Monoclinic WIrRu2O8 from first principles

This crystal was built from WRu3O8 (P2/m; itself made from RuO2 by substitution) by replacing 33.3% of the Ru by Ir in an ordered pattern.

Method
The geometry is from PBE (VASP, 520 eV cutoff) under symmetry constraints. Single-point runs followed with rSCAN (VASP). Values from the machine-learned potential PET-OMat-S follow a separate relaxation.

Computing times, on virtual CPUs of a shared server
Method | k-points | One run
PBE (VASP) | 7×10×3 | 3.9 min on 2 CPUs
rSCAN (VASP) | 7×10×3 | 2.6 min on 6 CPUs
PET-OMat-S | n/a | under 1 s on 1 CPU
One run is the wall time to compute the 12-atom cell from scratch, at fixed geometry with those k-points, plus any analysis of its bands, orbitals and charges, which differs between methods.

The density of states is a broadened average over interpolated bands, and can be 20% or more from the value at the Fermi level itself.

Structure
The crystal is monoclinic, P2/m (No. 10), with a = 4.609 Å, b = 3.086 Å, c = 9.305 Å, β = 90.7°. Its sites are O 2n (0.190, 1/2, 0.351), 2m (0.308, 0, 0.597), 2n (0.785, 1/2, 0.152), 2m (0.292, 0, 0.097); Ir 1h (1/2, 1/2, 1/2); Ru 2m (0.002, 0, 0.740); W 1e (1/2, 1/2, 0).

Properties
Property | Method and value
Formation energy (eV/atom) | PBE gives −1.216
Volume per atom (Å³) | PBE gives 11.03, PET-OMat-S gives 11.11
Bulk modulus (GPa) | PET-OMat-S gives 242
Density of states within 0.4 eV of E_F (states/eV per atom) | PBE gives 0.61, rSCAN gives 0.56

It has no band gap in PBE, and the states at the Fermi level are mainly Ru d and O p.

Stability
At 0 K, PET-OMat-S finds no imaginary vibration in a supercell of 48 atoms.